Relaxed structures: HfZrN2F2

A uniaxial stress strained HfZrN2F2 along [110]. Positive strain is tensile. Indices refer to the conventional cell of the ordered crystal (P-4m2). On the cubic axes of the simpler crystal in which Zr and Hf aren't told apart, [110] is of the type <100>. The atoms and the rest of the lattice relaxed, so that the only stress is the imposed one.

HfZrN2F2 (P-4m2), +1% uniaxial strain along [110], relaxed in PBEsol (VASP):
{"group": "C222", "cell": {"a": 5.117, "b": 5.178, "c": 5.119}, "sites": [["F", "4k", 0.25, 0.25, 0.255], ["Hf", "2c", 0, 0.5, 0.5], ["N", "4k", 0.25, 0.25, 0.7495], ["Zr", "2a", 0, 0, 0]]}

HfZrN2F2 (P-4m2), +2% uniaxial strain along [110], relaxed in PBEsol (VASP):
{"group": "C222", "cell": {"a": 5.108, "b": 5.229, "c": 5.11}, "sites": [["F", "4k", 0.25, 0.25, 0.2551], ["Hf", "2c", 0, 0.5, 0.5], ["N", "4k", 0.25, 0.25, 0.7496], ["Zr", "2a", 0, 0, 0]]}

HfZrN2F2 (P-4m2), +3% uniaxial strain along [110], relaxed in PBEsol (VASP):
{"group": "C222", "cell": {"a": 5.1, "b": 5.281, "c": 5.102}, "sites": [["F", "4k", 0.25, 0.25, 0.2551], ["Hf", "2c", 0, 0.5, 0.5], ["N", "4k", 0.25, 0.25, 0.7496], ["Zr", "2a", 0, 0, 0]]}

HfZrN2F2 (P-4m2), +3% uniaxial strain along [110], other dimensions held, relaxed in PBEsol (VASP):
{"group": "C222", "cell": {"a": 5.127, "b": 5.281, "c": 5.129}, "sites": [["F", "4k", 0.25, 0.25, 0.2552], ["Hf", "2c", 0, 0.5, 0.5], ["N", "4k", 0.25, 0.25, 0.7496], ["Zr", "2a", 0, 0, 0]]}
